Crystal record: CsLuCl4 (R-3m)

The starting structure is that of BaF2 (Fm-3m), with F replaced by Cl and Ba replaced by equal parts of Cs and Lu in one ordered arrangement.

The geometry is from PBEsol (VASP, 450 eV cutoff) under symmetry constraints. Single-point runs followed with the hybrid HSE06@PBE (GPAW) and r2SCAN (GPAW). Values from the machine-learned potential SevenNet-l3i5 follow a separate relaxation.

Computing times, on virtual CPUs of a shared server
Method | k-points | One run
PBEsol (VASP) | 6×6×6 | not given
r2SCAN (GPAW) | 6×6×6 | 41 min on 2 CPUs
HSE06@PBE (GPAW) | 3×3×3 | 5.4 min on 2 CPUs
SevenNet-l3i5 | n/a | under 1 s on 1 CPU
One run is the wall time to compute the 6-atom cell from scratch, at fixed geometry with those k-points, plus any analysis of its bands, orbitals and charges, which differs between methods.

A machine-learned potential finds that this structure, once disturbed, distorts and gains at least 82 meV per atom. The HSE06@PBE k-mesh misses a band edge, which was reached by a step of 0.16 eV along the PBEsol bands.

The crystal is trigonal (R-3m). Its primitive cell in extended XYZ format, in Å:
6
Lattice="2.4113 4.1765 0 -2.4113 4.1765 0 0 -2.7843 8.7687" pbc="T T T"
Cl 0 2.784 0.513
Cl 0 0 2.531
Cl 0 5.569 6.238
Cl 0 2.784 8.255
Cs 0 2.784 4.384
Lu 0 0 0

Cs has 8 Cl at 3.34 to 3.87 Å; Lu has 8 Cl at 2.53 to 2.83 Å.

Band gap (eV): PBEsol gives 4.76, HSE06@PBE gives 6.34, r2SCAN gives 5.32
Formation energy (eV/atom): PBEsol gives −2.164, SevenNet-l3i5 gives −2.138
Volume per atom (Å³): PBEsol gives 29.44, SevenNet-l3i5 gives 31.76
Bulk modulus (GPa): PBEsol gives 29, SevenNet-l3i5 gives 22
Shear modulus (GPa): PBEsol gives 8, SevenNet-l3i5 gives 7

In PBEsol the gap is indirect; the valence edge is mainly Cl p; the conduction edge is mainly Lu d.

At 0 K, SevenNet-l3i5 finds it unstable, with imaginary vibration in a supercell of 24 atoms (down to 49i cm⁻¹).